Relaxed structures: Sb2Se3

Sheets with different numbers of (0001) layers were taken from layered Sb2Se3, stacked as in the bulk. Each sheet stands free in vacuum, and its atoms and in-plane lattice relaxed.

A sheet of Sb2Se3 (R-3m), 1 layer, relaxed in PBE+D3(BJ) (GPAW):
5
Lattice="3.9968 0 0 -1.9984 3.4613 0 0 0 19.8479" pbc="T T F"
Se 0 2.308 6.477
Sb 1.998 1.154 8.046
Se 0 0 9.924
Sb 0 2.308 11.801
Se 1.998 1.154 13.371

A sheet of Sb2Se3 (R-3m), 2 layers, relaxed in PBE+D3(BJ) (GPAW):
10
Lattice="4.0061 0 0 -2.003 3.4694 0 0 0 29.1997" pbc="T T F"
Se 0 2.313 6.46
Sb 2.003 1.156 8.02
Se 0 0 9.898
Sb 0 2.313 11.762
Se 2.003 1.156 13.336
Se 0 0 15.863
Sb 0 2.313 17.438
Se 2.003 1.156 19.302
Sb 0 0 21.18
Se 0 2.313 22.739

A sheet of Sb2Se3 (R-3m), 3 layers, relaxed in PBE+D3(BJ) (GPAW):
15
Lattice="4.0101 0 0 -2.0051 3.4729 0 0 0 38.5515" pbc="T T F"
Se 0 2.315 6.459
Sb 2.005 1.158 8.016
Se 0 0 9.892
Sb 0 2.315 11.752
Se 2.005 1.158 13.325
Se 0 0 15.842
Sb 0 2.315 17.41
Se 2.005 1.158 19.276
Sb 0 0 21.142
Se 0 2.315 22.709
Se 2.005 1.158 25.226
Sb 0 0 26.8
Se 0 2.315 28.659
Sb 2.005 1.158 30.536
Se 0 0 32.092
